Relaxed structures: PbSn4S5

In PbSn4S5, every S atom was replaced by Se or Te. Each began in the structure of PbSn4S5, and the atoms and the lattice relaxed within its symmetry.

PbSn4S5 (I4), relaxed in PBEsol (VASP):
{"group": "I4", "cell": {"a": 9.143, "c": 5.778}, "sites": [["Pb", "2a", 0, 0, 0.0081], ["S", "2a", 0, 0, 0.51], ["S", "8c", 0.1004, 0.3057, 0.014], ["Sn", "8c", 0.1002, 0.3004, 0.5076]]}

PbSn4Se5 (I4/m), relaxed in PBEsol (VASP):
{"group": "I4/m", "cell": {"a": 9.468, "c": 5.98}, "sites": [["Pb", "2a", 0, 0, 0], ["Se", "2b", 0, 0, 0.5], ["Se", "8h", 0.1008, 0.3049, 0], ["Sn", "8h", 0.1013, 0.3, 0.5]]}

PbSn4Se5 (I4/m), held on the lattice of PbSn4S5, relaxed in PBEsol (VASP):
{"group": "I4/m", "cell": {"a": 9.144, "c": 5.779}, "sites": [["Pb", "2a", 0, 0, 0], ["Se", "2b", 0, 0, 0.5], ["Se", "8h", 0.1004, 0.3058, 0], ["Sn", "8h", 0.1024, 0.2993, 0.5]]}

PbSn4Se5 (I4/m), held on the lattice of PbSn4S5, relaxed in r2SCAN (GPAW) (doubtful: the cells may differ in a second way, such as a distortion that only some of them made, so their differences needn't come from the stated change):
{"group": "I4/m", "cell": {"a": 9.25, "c": 5.903}, "sites": [["Pb", "2a", 0, 0, 0], ["Se", "2b", 0, 0, 0.5], ["Se", "8h", 0.1005, 0.3055, 0], ["Sn", "8h", 0.1017, 0.2997, 0.5]]}
